Relaxed structures: V2S2SeTe

The amount of In in V2S2SeTe was varied, by putting it in place of one V atom (next to 3 Se and 3 Te) in cells of 36 and 12 atoms. In each cell the atoms and the lattice relaxed.

In substituting for V (next to 3 Se and 3 Te) in V2S2SeTe (P3m1), 8.33% In, spin-polarized, relaxed in PBE+D3(BJ):
{"group": "P31m", "cell": {"a": 5.694, "c": 24.837}, "sites": [["In", "1a", 0, 0, 0.8786], ["S", "1a", 0, 0, 0.2015], ["S", "1a", 0, 0, 0.5553], ["S", "1a", 0, 0, 0.6718], ["S", "2b", "1/3", "2/3", 0.2013], ["S", "2b", "1/3", "2/3", 0.5554], ["S", "2b", "1/3", "2/3", 0.6709], ["S", "3c", 0, 0.6666, 0.3159], ["Se", "3c", 0, 0.6322, 0.9443], ["Se", "3c", 0, 0.6666, 0.438], ["Te", "1a", 0, 0, 0.0705], ["Te", "2b", "1/3", "2/3", 0.0712], ["Te", "3c", 0, 0.6288, 0.7918], ["V", "1a", 0, 0, 0.3721], ["V", "2b", "1/3", "2/3", 0.3721], ["V", "2b", "1/3", "2/3", 0.8785], ["V", "3c", 0, 0.6675, 0.1477], ["V", "3c", 0, 0.6676, 0.6129]]}

In substituting for V (next to 3 Se and 3 Te) in V2S2SeTe (P3m1), 25% In, spin-polarized, relaxed in PBE+D3(BJ):
12
Lattice="3.2792 0 0 -1.6396 -2.8399 0 0 0 -25.6493" pbc="T T T"
Se 1.64 -0.947 -24.509
In 0 0 -22.469
Te 1.64 -0.947 -19.904
S 0 0 -16.978
V 1.64 -0.947 -15.533
S 0 0 -14.11
Se 1.64 -0.947 -11.219
V 0 0 -9.582
S 1.64 -0.947 -8.183
S 0 0 -5.333
V 1.64 -0.947 -3.997
Te 0 0 -2.08
